Relaxed structures: VNbO4

Biaxial strain was applied to VNbO4 in the (100) plane. Positive strain is tensile. Indices refer to the conventional cell of the ordered crystal (Cmmm). On the tetragonal axes of the simpler crystal in which V and Nb aren't told apart, (100) is of the type {110}. The atoms and the rest of the lattice relaxed, so that the only stress is the imposed one.

VNbO4 (Cmmm), -2% biaxial strain in the (100) plane, spin-polarized, relaxed in PBE (VASP):
{"group": "Cmmm", "cell": {"a": 6.596, "b": 6.67, "c": 2.942}, "sites": [["Nb", "2a", 0, 0, 0], ["O", "4h", 0.2042, 0, 0.5], ["O", "4i", 0, 0.3013, 0], ["V", "2c", 0, 0.5, 0.5]]}

VNbO4 (Cmmm), -1% biaxial strain in the (100) plane, spin-polarized, relaxed in PBE (VASP):
{"group": "Cmmm", "cell": {"a": 6.646, "b": 6.663, "c": 2.972}, "sites": [["Nb", "2a", 0, 0, 0], ["O", "4g", 0.1979, 0.5, 0], ["O", "4j", 0, 0.2019, 0.5], ["V", "2c", 0, 0.5, 0.5]]}

VNbO4 (Cmmm), +1% biaxial strain in the (100) plane, spin-polarized, relaxed in PBE (VASP):
{"group": "Cmmm", "cell": {"a": 6.601, "b": 6.798, "c": 3.032}, "sites": [["Nb", "2a", 0, 0, 0], ["O", "4g", 0.1965, 0.5, 0], ["O", "4j", 0, 0.1969, 0.5], ["V", "2c", 0, 0.5, 0.5]]}

VNbO4 (Cmmm), +2% biaxial strain in the (100) plane, spin-polarized, relaxed in PBE (VASP):
{"group": "Cmmm", "cell": {"a": 6.575, "b": 6.865, "c": 3.062}, "sites": [["Nb", "2a", 0, 0, 0], ["O", "4g", 0.1957, 0.5, 0], ["O", "4j", 0, 0.1943, 0.5], ["V", "2c", 0, 0.5, 0.5]]}

VNbO4 (Cmmm), +2% biaxial strain in the (100) plane, other dimensions held, spin-polarized, relaxed in PBE (VASP):
{"group": "Cmmm", "cell": {"a": 6.624, "b": 6.865, "c": 3.062}, "sites": [["Nb", "2a", 0, 0, 0], ["O", "4g", 0.1963, 0.5, 0], ["O", "4j", 0, 0.1941, 0.5], ["V", "2c", 0, 0.5, 0.5]]}
